Relaxed structures: Ba2ZrTiO6

In Ba2ZrTiO6, a fraction x of the Ba atoms was replaced by Ca. Every composition used one cell of 10 atoms with 2 of these sites, and the atoms and the lattice relaxed.

Ba2ZrTiO6 (Fm-3m), relaxed in LDA+U (Quantum ESPRESSO):
{"group": "Fm-3m", "cell": {"a": 8.095}, "sites": [["Ba", "8c", 0.25, 0.25, 0.25], ["O", "24e", 0, 0, 0.257], ["Ti", "4b", 0, 0, 0.5], ["Zr", "4a", 0, 0, 0]]}

BaCaZrTiO6 (F-43m), unstable to distortion according to a learned potential, relaxed in r2SCAN (VASP):
{"group": "F-43m", "cell": {"a": 8.089}, "sites": [["Ba", "4c", 0.25, 0.25, 0.25], ["Ca", "4d", 0.25, 0.25, 0.75], ["O", "24f", 0, 0, 0.2573], ["Ti", "4b", 0, 0, 0.5], ["Zr", "4a", 0, 0, 0]]}

BaCaZrTiO6 (F-43m), unstable to distortion according to a learned potential, relaxed in PBEsol (VASP):
{"group": "F-43m", "cell": {"a": 8.05}, "sites": [["Ba", "4c", 0.25, 0.25, 0.25], ["Ca", "4d", 0.25, 0.25, 0.75], ["O", "24f", 0, 0, 0.2573], ["Ti", "4b", 0, 0, 0.5], ["Zr", "4a", 0, 0, 0]]}

BaCaZrTiO6 (F-43m), unstable to distortion according to a learned potential, relaxed in LDA+U (Quantum ESPRESSO):
{"group": "F-43m", "cell": {"a": 7.993}, "sites": [["Ba", "4c", 0.25, 0.25, 0.25], ["Ca", "4d", 0.25, 0.25, 0.75], ["O", "24f", 0, 0, 0.2571], ["Ti", "4b", 0, 0, 0.5], ["Zr", "4a", 0, 0, 0]]}
